Computed properties of Hf6FeSn2 (P-62m)

Hf6FeSn2 was derived from Zr6FeSn2 (P-62m) by replacing Zr by Hf.

We optimised the atoms and lattice with plane-wave r2SCAN in our DFT code, keeping the symmetry. For comparison we relaxed it with the hybrid HSE06 (our DFT code), PBEsol (our DFT code) and the machine-learned potential PET-OMat-S.

Computing times, on virtual CPUs of a shared AMD EPYC server
Method | k-points | One run
r2SCAN (our DFT code) | 5×5×10 | 2.5 min on 1 CPU
r2SCAN (VASP) | 5×5×10 | not given
PBEsol (our DFT code) | 5×5×10 | 75 s on 1 CPU
r2SCAN+rVV10 (our DFT code) | 5×5×10 | 1.9 min on 1 CPU
HSE06 (our DFT code) | 5×5×10 | 1.9 min on 12 CPUs
PET-OMat-S | n/a | 1.3 s on 1 CPU
PBEsol+DMFT (w2dynamics) | 10×6×6 | not given
One run is the wall time to compute the 9-atom cell from scratch, at fixed geometry with those k-points, plus any analysis of its bands, orbitals and charges, which differs between methods. DMFT's k-points and times are for primitive cells, which can have fewer atoms, and one run covers its bands and all the iterations of its loop.

The properties listed below are for a state with no moment on Fe. HSE06 tends to make a metal's bands too wide and its moments too large, so a GGA is often nearer to measurement. The density of states is a broadened average over interpolated bands, and can be 20% or more from the value at the Fermi level itself.

Hexagonal, P-62m (No. 189), with a = 7.960 Å, c = 3.377 Å
Fe 1a (0, 0, 0)
Hf 3f (0, 0.6128, 0), 3g (0, 0.2403, 1/2)
Sn 2d (1/3, 2/3, 1/2)

Property | r2SCAN | HSE06 | PBEsol | PET-OMat-S
Formation energy (eV/atom) | −0.309 | −0.232 | −0.388 | −0.339
Volume per atom (Å³) | 20.59 | 20.69 | 20.12 | 20.77
Bulk modulus (GPa) | n/a | n/a | n/a | 113
Density of states within 0.4 eV of E_F (states/eV per atom) | 0.79 | 0.57 | 0.88 | n/a

It has no band gap in r2SCAN. It has none in HSE06 either. Dynamical mean-field theory (PBEsol+DMFT in w2dynamics; U = 6.6 eV and J = 0.82 eV on Fe d) describes the paramagnet at 600 K. Such results depend on U and J. The paramagnet is a Fermi liquid. It has a mass enhancement of 1.1 and no large unscreened d moment.

The measured lattice constant a is 7.901 Å (Romaka et al., 2021), while r2SCAN gives 7.960 Å. The measured lattice constant c is 3.426 Å (Romaka et al., 2021), while r2SCAN gives 3.377 Å. The measured volume per atom is 20.58 Å³ (Romaka et al., 2021), while r2SCAN gives 20.59 Å³.

At 0 K, PET-OMat-S finds no imaginary vibration in a supercell of 36 atoms.